Relaxed structures: CdP2

In CdP2, one P atom in 16 (site 2 of 2) was replaced by Al or Zn. All runs used one cell of 24 atoms, in which the atoms and the lattice relaxed.

CdP2 (Pna21), relaxed in r2SCAN+D3(BJ)-ATM (our DFT code):
{"group": "Pna2_1", "cell": {"a": 9.894, "b": 5.407, "c": 5.175}, "sites": [["Cd", "4a", 0.1527, 0.1012, 0.0007], ["P", "4a", 0.0065, 0.7271, 0.1493], ["P", "4a", 0.1202, 0.441, 0.3461]]}

CdP2 (Pna21), relaxed in LDA (SIESTA):
{"group": "Pna2_1", "cell": {"a": 9.736, "b": 5.317, "c": 5.102}, "sites": [["Cd", "4a", 0.1525, 0.1009, 0.0008], ["P", "4a", 0.0062, 0.7327, 0.1514], ["P", "4a", 0.123, 0.4378, 0.344]]}

Al substituting for P (site 2 of 2) in CdP2 (Pna21), 1 in 16, relaxed in r2SCAN (our DFT code):
24
Lattice="0.239 5.3704 5.143 -0.0271 -5.4924 5.269 10.0058 0.243 0.2007" pbc="T T T"
P 3.781 0.615 1.058
P 0.013 -1.591 1.695
P 4.873 -1.032 1.968
Cd 8.516 0.645 2.639
Cd 3.706 2.626 3.018
P 1.177 -2.469 3.378
Al 1.057 2.947 3.438
P 6.264 -0.224 3.477
P 0.108 -4.084 4.359
P 5.238 1.309 4.616
P 10.029 1.371 4.584
P 4.996 -4.04 4.66
Cd 2.02 4.843 5.135
Cd 6.619 -2.086 5.248
Cd 1.66 -0.662 5.237
Cd 6.721 3.394 5.31
P 8.818 -2.975 6.133
P 3.938 0.34 6.116
P 8.974 2.484 6.137
P 9.963 -1.396 7.105
P 5.171 -1.125 7.165
Cd 3.749 2.217 7.881
Cd 8.633 0.677 7.955
P 6.377 -0.214 8.785

Al substituting for P (site 2 of 2) in CdP2 (Pna21), 1 in 16, relaxed in PBEsol (our DFT code):
24
Lattice="0.248 5.3153 5.0828 -0.0261 -5.4454 5.217 9.9341 0.2499 0.2095" pbc="T T T"
P 3.741 0.635 1.071
P 0.024 -1.564 1.652
P 4.837 -1.031 1.946
Cd 8.457 0.64 2.605
Cd 3.667 2.616 3.002
P 1.18 -2.432 3.346
P 6.239 -0.229 3.445
Al 1.039 2.917 3.426
P 0.118 -4.066 4.307
P 9.959 1.314 4.541
P 4.957 -3.982 4.618
P 5.207 1.314 4.564
Cd 2.04 4.799 5.064
Cd 6.581 -2.07 5.193
Cd 1.675 -0.67 5.2
Cd 6.684 3.359 5.251
P 8.751 -2.948 6.083
P 3.906 0.343 6.058
P 8.908 2.453 6.076
P 9.89 -1.358 7.042
P 5.141 -1.134 7.089
Cd 3.735 2.201 7.8
Cd 8.57 0.682 7.889
P 6.349 -0.223 8.701

Al substituting for P (site 2 of 2) in CdP2 (Pna21), 1 in 16, relaxed in r2SCAN+D3(BJ)-ATM (our DFT code):
24
Lattice="0.2549 5.3365 5.1034 -0.0262 -5.4681 5.2391 9.9666 0.2565 0.2163" pbc="T T T"
P 3.75 0.634 1.076
P 0.023 -1.582 1.667
P 4.847 -1.015 1.967
Cd 8.482 0.65 2.619
Cd 3.682 2.639 3.039
P 1.175 -2.459 3.351
Al 1.042 2.914 3.417
P 6.248 -0.216 3.458
P 0.12 -4.08 4.323
P 5.231 1.312 4.601
P 9.996 1.343 4.565
P 4.97 -4 4.656
Cd 2.054 4.798 5.073
Cd 6.609 -2.068 5.219
Cd 1.684 -0.674 5.21
Cd 6.713 3.385 5.28
P 8.792 -2.955 6.102
P 3.933 0.336 6.087
P 8.952 2.478 6.103
P 9.928 -1.377 7.075
P 5.164 -1.126 7.135
Cd 3.757 2.211 7.837
Cd 8.602 0.687 7.917
P 6.364 -0.206 8.743

Al substituting for P (site 2 of 2) in CdP2 (Pna21), 1 in 16, relaxed in HSE06 (our DFT code):
24
Lattice="0.2298 5.3791 5.1538 -0.0264 -5.4894 5.2677 10.0365 0.2335 0.1923" pbc="T T T"
P 3.815 0.612 1.051
P 0.009 -1.598 1.698
P 4.903 -1.035 1.963
Cd 8.544 0.634 2.647
Cd 3.724 2.628 3.008
P 1.177 -2.468 3.378
Al 1.052 2.962 3.441
P 6.277 -0.228 3.48
P 0.098 -4.076 4.363
P 5.013 -4.053 4.644
P 5.243 1.305 4.609
P 10.054 1.38 4.583
Cd 1.655 -0.647 5.234
Cd 2.004 4.884 5.178
Cd 6.627 -2.097 5.255
Cd 6.731 3.382 5.315
P 8.842 -2.98 6.125
P 3.949 0.349 6.113
P 8.995 2.478 6.142
P 9.992 -1.402 7.089
P 5.182 -1.112 7.161
Cd 3.747 2.227 7.884
Cd 8.659 0.659 7.956
P 6.388 -0.216 8.784

Al substituting for P (site 2 of 2) in CdP2 (Pna21), 1 in 16, relaxed in LDA (SIESTA):
24
Lattice="0.2656 5.2309 5.0209 -0.0247 -5.373 5.1681 9.8087 0.2643 0.2281" pbc="T T T"
P 3.654 0.655 1.098
P 0.042 -1.523 1.617
P 4.768 -1.019 1.938
Cd 8.356 0.645 2.58
Cd 3.618 2.598 3
P 1.182 -2.391 3.319
P 6.187 -0.229 3.418
Al 1.038 2.855 3.369
P 0.136 -4.046 4.253
P 5.158 1.323 4.527
P 9.831 1.284 4.507
P 4.879 -3.892 4.597
Cd 2.067 4.688 4.966
Cd 6.515 -2.038 5.14
Cd 1.674 -0.666 5.145
Cd 6.62 3.324 5.207
P 8.64 -2.907 6.038
P 3.856 0.336 6.007
P 8.791 2.425 6.043
P 9.771 -1.306 6.982
P 5.1 -1.142 7.026
Cd 3.717 2.166 7.722
Cd 8.466 0.69 7.835
P 6.295 -0.223 8.637

Zn substituting for P (site 2 of 2) in CdP2 (Pna21), 1 in 16, relaxed in r2SCAN (our DFT code):
24
Lattice="0.224 5.3734 5.1677 -0.0597 -5.5128 5.313 9.9006 0.2603 0.1568" pbc="T T T"
P 3.733 0.619 1.006
P 0.004 -1.606 1.703
P 4.82 -1.016 1.945
Cd 8.451 0.678 2.648
Cd 3.589 2.621 2.966
P 1.147 -2.471 3.405
P 6.185 -0.195 3.474
Zn 0.964 2.902 3.464
P 0.078 -4.081 4.403
P 5.134 1.323 4.61
P 9.911 1.381 4.618
P 4.943 -4.059 4.672
Cd 1.963 4.801 5.115
Cd 1.63 -0.674 5.249
Cd 6.525 -2.065 5.27
Cd 6.631 3.39 5.307
P 3.86 0.362 6.133
P 8.751 -2.937 6.17
P 8.85 2.466 6.17
P 9.899 -1.368 7.108
P 5.053 -1.125 7.194
Cd 3.702 2.235 7.907
Cd 8.519 0.657 7.978
P 6.276 -0.248 8.816

Zn substituting for P (site 2 of 2) in CdP2 (Pna21), 1 in 16, relaxed in PBEsol (our DFT code):
24
Lattice="0.2348 5.3167 5.1155 -0.0642 -5.4595 5.2645 9.8268 0.2736 0.1627" pbc="T T T"
P 3.688 0.642 1.013
P 0.013 -1.579 1.66
P 4.781 -1.006 1.923
Cd 8.384 0.679 2.606
Cd 3.553 2.621 2.948
P 1.143 -2.431 3.377
P 6.155 -0.192 3.443
Zn 0.947 2.862 3.459
P 0.086 -4.06 4.359
P 4.899 -3.992 4.633
P 5.097 1.336 4.559
P 9.825 1.338 4.576
Cd 1.99 4.743 5.044
Cd 6.481 -2.036 5.217
Cd 1.642 -0.674 5.21
Cd 6.59 3.358 5.256
P 8.677 -2.898 6.122
P 3.825 0.375 6.079
P 8.777 2.438 6.125
P 9.836 -1.331 7.054
P 5.022 -1.122 7.122
Cd 3.687 2.227 7.834
Cd 8.458 0.66 7.926
P 6.246 -0.249 8.742

Zn substituting for P (site 2 of 2) in CdP2 (Pna21), 1 in 16, relaxed in r2SCAN+D3(BJ)-ATM (our DFT code):
24
Lattice="0.2431 5.3384 5.1312 -0.0604 -5.4855 5.2842 9.8575 0.2781 0.1739" pbc="T T T"
P 3.698 0.641 1.024
P 0.015 -1.597 1.673
P 4.79 -0.995 1.945
Cd 8.412 0.687 2.625
Cd 3.567 2.634 2.984
P 1.141 -2.458 3.38
Zn 0.953 2.864 3.45
P 6.167 -0.184 3.457
P 0.09 -4.074 4.37
P 5.126 1.329 4.596
P 9.865 1.358 4.602
P 4.914 -4.015 4.67
Cd 2.005 4.75 5.049
Cd 6.512 -2.041 5.242
Cd 1.652 -0.682 5.223
Cd 6.622 3.383 5.282
P 8.721 -2.909 6.144
P 3.854 0.363 6.107
P 8.824 2.464 6.146
P 9.867 -1.348 7.087
P 5.045 -1.12 7.166
Cd 8.488 0.668 7.947
Cd 3.712 2.234 7.868
P 6.262 -0.236 8.779

Zn substituting for P (site 2 of 2) in CdP2 (Pna21), 1 in 16, relaxed in HSE06 (our DFT code):
24
Lattice="0.1705 5.3965 5.1922 -0.0349 -5.5248 5.3255 9.9459 0.1886 0.129" pbc="T T T"
P 3.799 0.543 0.98
P 9.924 -1.418 1.9
P 4.879 -1.086 1.936
Cd 8.493 0.635 2.688
Cd 3.653 2.504 2.878
P 1.167 -2.488 3.424
Zn 0.937 2.974 3.43
P 6.21 -0.254 3.487
P 0.059 -4.071 4.429
P 4.984 -4.136 4.642
P 5.142 1.27 4.604
P 9.984 1.373 4.624
Cd 1.62 -0.664 5.24
Cd 6.544 -2.133 5.28
Cd 6.63 3.35 5.307
Cd 1.816 4.937 5.279
P 3.865 0.33 6.133
P 8.774 -3.004 6.17
P 8.866 2.426 6.161
P 9.917 -1.395 7.061
P 5.061 -1.155 7.187
Cd 3.657 2.194 7.915
Cd 8.532 0.599 7.961
P 6.278 -0.293 8.816

Zn substituting for P (site 2 of 2) in CdP2 (Pna21), 1 in 16, relaxed in LDA (SIESTA):
24
Lattice="0.2824 5.2206 5.0389 -0.0753 -5.3684 5.1935 9.6966 0.3262 0.1975" pbc="T T T"
P 3.58 0.711 1.052
P 0.041 -1.543 1.562
P 4.689 -0.954 1.913
Cd 8.264 0.702 2.529
Cd 3.507 2.66 2.955
P 1.121 -2.36 3.325
P 6.102 -0.167 3.398
Zn 0.971 2.744 3.494
P 0.11 -4.025 4.286
P 9.648 1.281 4.534
P 5.057 1.375 4.499
P 4.809 -3.848 4.608
Cd 2.104 4.627 4.876
Cd 6.425 -1.96 5.152
Cd 1.652 -0.672 5.169
Cd 6.53 3.341 5.203
P 3.78 0.41 6.009
P 8.571 -2.8 6.068
P 8.662 2.428 6.089
P 9.76 -1.285 7.047
P 4.987 -1.087 7.037
Cd 3.687 2.229 7.746
Cd 8.384 0.685 7.874
P 6.201 -0.208 8.656
